Relaxed structures: Fe4CoGe2

One point defect at a time was put into Fe4CoGe2: Ge-on-Fe antisite (next to 1 Co, 9 Fe and 4 Ge); Co-on-Fe antisite (next to 3 Co, 7 Fe and 4 Ge); Ge vacancy. The perfect cell has 28 atoms. Its lattice was held, and the atoms relaxed.

Fe4CoGe2 (R-3m), spin-polarized, relaxed in r2SCAN:
{"group": "R-3m", "cell": {"a": 4.049, "c": 17.946}, "sites": [["Co", "3a", 0, 0, 0], ["Fe", "6c", 0, 0, 0.1363], ["Fe", "6c", 0, 0, 0.4324], ["Ge", "6c", 0, 0, 0.2767]]}

A neutral Ge-on-Fe antisite (next to 1 Co, 9 Fe and 4 Ge) in Fe4CoGe2 (R-3m), 28-atom cell, spin-polarized, relaxed in r2SCAN:
{"group": "R3m", "cell": {"a": 8.099, "c": 17.946}, "sites": [["Co", "3a", 0, 0, 0.5045], ["Co", "9b", 0.1674, 0.3347, 0.8322], ["Fe", "3a", 0, 0, 0.0708], ["Fe", "3a", 0, 0, 0.3637], ["Fe", "3a", 0, 0, 0.9335], ["Fe", "9b", 0.1675, 0.335, 0.9695], ["Fe", "9b", 0.1681, 0.3362, 0.2622], ["Fe", "9b", 0.1702, 0.3404, 0.3984], ["Fe", "9b", 0.1706, 0.3413, 0.696], ["Ge", "3a", 0, 0, 0.223], ["Ge", "3a", 0, 0, 0.6445], ["Ge", "3a", 0, 0, 0.7922], ["Ge", "9b", 0.1694, 0.3389, 0.1101], ["Ge", "9b", 0.1704, 0.3408, 0.5542]]}

A neutral Ge-on-Fe antisite (next to 1 Co, 9 Fe and 4 Ge) in Fe4CoGe2 (R-3m), 28-atom cell, spin-polarized, relaxed in PBEsol:
{"group": "R3m", "cell": {"a": 7.93, "c": 17.569}, "sites": [["Co", "3a", 0, 0, 0.5003], ["Co", "9b", 0.1679, 0.3359, 0.8338], ["Fe", "3a", 0, 0, 0.0722], ["Fe", "3a", 0, 0, 0.3596], ["Fe", "3a", 0, 0, 0.9332], ["Fe", "9b", 0.1672, 0.3345, 0.9741], ["Fe", "9b", 0.1676, 0.3352, 0.6921], ["Fe", "9b", 0.1678, 0.3356, 0.4034], ["Fe", "9b", 0.1682, 0.3363, 0.2599], ["Ge", "3a", 0, 0, 0.2225], ["Ge", "3a", 0, 0, 0.6402], ["Ge", "3a", 0, 0, 0.7875], ["Ge", "9b", 0.1675, 0.335, 0.1124], ["Ge", "9b", 0.1705, 0.341, 0.5524]]}

A neutral Co-on-Fe antisite (next to 3 Co, 7 Fe and 4 Ge) in Fe4CoGe2 (R-3m), 28-atom cell, spin-polarized, relaxed in r2SCAN:
{"group": "R3m", "cell": {"a": 8.099, "c": 17.946}, "sites": [["Co", "3a", 0, 0, 0.4325], ["Co", "3a", 0, 0, 0.9998], ["Co", "9b", 0.0055, 0.5027, 0.0004], ["Fe", "3a", 0, 0, 0.1359], ["Fe", "3a", 0, 0, 0.5701], ["Fe", "3a", 0, 0, 0.8629], ["Fe", "9b", 0.0004, 0.5002, 0.1368], ["Fe", "9b", 0.0004, 0.5002, 0.4319], ["Fe", "9b", 0.1667, 0.3334, 0.9005], ["Fe", "9b", 0.1675, 0.3351, 0.1967], ["Ge", "3a", 0, 0, 0.2757], ["Ge", "3a", 0, 0, 0.723], ["Ge", "9b", 0.1671, 0.3342, 0.6107], ["Ge", "9b", 0.1675, 0.3351, 0.0564]]}

A neutral Co-on-Fe antisite (next to 3 Co, 7 Fe and 4 Ge) in Fe4CoGe2 (R-3m), 28-atom cell, spin-polarized, relaxed in PBEsol:
{"group": "R3m", "cell": {"a": 7.93, "c": 17.569}, "sites": [["Co", "3a", 0, 0, 0.5], ["Co", "3a", 0, 0, 0.929], ["Co", "9b", 0.0014, 0.5007, 0.5002], ["Fe", "3a", 0, 0, 0.0713], ["Fe", "3a", 0, 0, 0.3597], ["Fe", "3a", 0, 0, 0.6404], ["Fe", "9b", 0.167, 0.334, 0.2627], ["Fe", "9b", 0.1671, 0.3341, 0.4038], ["Fe", "9b", 0.1672, 0.3345, 0.6925], ["Fe", "9b", 0.1676, 0.3352, 0.974], ["Ge", "3a", 0, 0, 0.2215], ["Ge", "3a", 0, 0, 0.7783], ["Ge", "9b", 0.167, 0.3341, 0.1124], ["Ge", "9b", 0.1671, 0.3343, 0.5543]]}

A neutral Ge vacancy in Fe4CoGe2 (R-3m), 28-atom cell, spin-polarized, relaxed in r2SCAN:
{"group": "R3m", "cell": {"a": 8.099, "c": 17.946}, "sites": [["Co", "3a", 0, 0, 0.5034], ["Co", "9b", 0.1743, 0.3487, 0.8321], ["Fe", "3a", 0, 0, 0.0654], ["Fe", "3a", 0, 0, 0.367], ["Fe", "3a", 0, 0, 0.6403], ["Fe", "3a", 0, 0, 0.9345], ["Fe", "9b", 0.1673, 0.3345, 0.6945], ["Fe", "9b", 0.1678, 0.3356, 0.2634], ["Fe", "9b", 0.1694, 0.3387, 0.97], ["Fe", "9b", 0.1805, 0.3611, 0.4064], ["Ge", "3a", 0, 0, 0.2264], ["Ge", "9b", 0, 0.5, 0.7751], ["Ge", "9b", 0.1734, 0.3468, 0.5531]]}

A neutral Ge vacancy in Fe4CoGe2 (R-3m), 28-atom cell, spin-polarized, relaxed in PBEsol:
{"group": "R3m", "cell": {"a": 7.93, "c": 17.569}, "sites": [["Co", "3a", 0, 0, 0.5053], ["Co", "9b", 0.1745, 0.349, 0.8321], ["Fe", "3a", 0, 0, 0.0695], ["Fe", "3a", 0, 0, 0.3637], ["Fe", "3a", 0, 0, 0.6459], ["Fe", "3a", 0, 0, 0.9312], ["Fe", "9b", 0.1672, 0.3344, 0.6902], ["Fe", "9b", 0.1682, 0.3363, 0.9739], ["Fe", "9b", 0.1696, 0.3391, 0.2641], ["Fe", "9b", 0.1784, 0.3568, 0.4053], ["Ge", "3a", 0, 0, 0.2242], ["Ge", "9b", 0.1684, 0.3368, 0.1115], ["Ge", "9b", 0.173, 0.3461, 0.5499]]}
